Crystal record: Mg3CdZn2Te3S3 (Pm)

Mg3CdZn2Te3S3 was modelled from Mg3CdZn2S6 (R3m; itself made from ZnS by substitution) by replacing 50% of the S by Te in an ordered pattern.

Method
PBEsol: plane-wave DFT (VASP), gave the structure
HSE06: hybrid DFT (VASP), at the PBEsol geometry

Computing times, on virtual CPUs of a shared Intel Xeon server
Method | k-points | One run
PBEsol (VASP) | 5×3×1 | 7.5 min on 1 CPU
r2SCAN (VASP) | 5×3×1 | 9.4 min on 2 CPUs
TM (VASP) | 5×3×1 | 10 min on 2 CPUs
HSE06 (VASP) | 3×2×1 | 3.1 min on 16 CPUs
DD-r2SCANH (VASP) | 3×2×1 | 2.7 min on 16 CPUs
One run is the wall time to compute the 24-atom cell from scratch, at fixed geometry with those k-points, plus any analysis of its bands, orbitals and charges, which differs between methods. One run of DD-r2SCANH (VASP) leaves out the run for its permittivity.

Spin-orbit coupling is left out of the properties listed below, though the crystal holds Te. The formation energy's elemental references include the S8 molecule.

Structure
The crystal is monoclinic (Pm). Its primitive cell in POSCAR format:
Mg3CdZn2Te3S3
1.0
-2.1124 -3.6587 0
-6.2665 3.6179 -0.0236
2.0309 -1.1725 -20.6493
Mg Te S Zn Cd
6 6 6 4 2
Direct
0.5 0.0832 0.6577
0 0.5247 0.6734
0.5 0.9069 0.1559
0 0.3661 0.1803
0 0.7653 0.3468
0.5 0.2983 0.332
0.5 0.1112 0.7914
0.5 0.5291 0.1263
0.5 0.9276 0.2902
0.5 0.7079 0.626
0.5 0.8156 0.948
0.5 0.3187 0.4646
0 0.5954 0.7933
0 0.0479 0.1245
0 0.436 0.2989
0 0.204 0.6194
0 0.3203 0.9479
0 0.821 0.4673
0 0.1463 0.5051
0.5 0.683 0.5004
0 0.3025 0.8358
0.5 0.7595 0.8211
0 0.0239 0.001
0.5 0.4724 0.9932

Stability
Its PBEsol energy of mixing from Mg3CdZn2S6 and Mg3CdZn2Te6 in the R3m structure is +41 meV/atom.

Properties
Method | Band gap (eV) | Formation energy (eV/atom) | Volume per atom (Å³) | Harmonic-mean electron mass (m_e)
PBEsol | 0.84 | −0.783 | 26.31 | 0.151
HSE06 | 1.85 | n/a | n/a | n/a

In PBEsol the gap is direct in this ordered cell; the valence edge is mainly Te p; the conduction edge is mainly Zn s and S s.